Computed properties of Ta3NbP4 (C2)

Ta3NbP4 was built from NbP (I41md) by replacing 75% of the Nb by Ta in an ordered pattern.

The DFT code relaxed the cell in PBEsol, with the DFT code's soft PAW datasets, plane waves to 420 eV, Gaussian smearing of 0.02 eV. A copy was also relaxed with the machine-learned potential PET-MAD-S 1.6.

Computing times, on virtual CPUs of a shared Intel Xeon (Granite Rapids) server
Method | k-points | One run
PBEsol | 6×6×6 | 70 s on 1 CPU
PET-MAD-S 1.6 | n/a | 1.1 s on 1 CPU
One run is the wall time to compute the 8-atom cell from scratch, at fixed geometry with those k-points, plus any analysis of its bands, orbitals and charges, which differs between methods.

The formation energy's elemental references include orthorhombic P.

data_Ta3NbP4
_symmetry_space_group_name_H-M 'C2'
_symmetry_Int_Tables_number 5
_cell_length_a 4.683
_cell_length_b 11.289
_cell_length_c 4.683
_cell_angle_alpha 90
_cell_angle_beta 90.08
_cell_angle_gamma 90
loop_
_atom_site_label
_atom_site_fract_x
_atom_site_fract_y
_atom_site_fract_z
P1 0.2509 0.3326 0.2499
P2 0 0.5827 0.5
P3 0 0.0827 0
Ta1 0.2491 0.25 0.7497
Ta2 0 0.0005 0.5
Nb1 0 0.4996 0

Ta has 6 P at 2.51 to 2.52 Å; Nb has 6 P at 2.51 to 2.52 Å.

Formation energy (eV/atom): PBEsol gives −1.054, PET-MAD-S 1.6 gives −1.036
Volume per atom (Å³): PBEsol gives 15.47, PET-MAD-S 1.6 gives 15.78
Bulk modulus (GPa): PBEsol gives 215, PET-MAD-S 1.6 gives 168

It has no band gap in PBEsol.

At 0 K, PBEsol finds no imaginary vibration at the zone centre.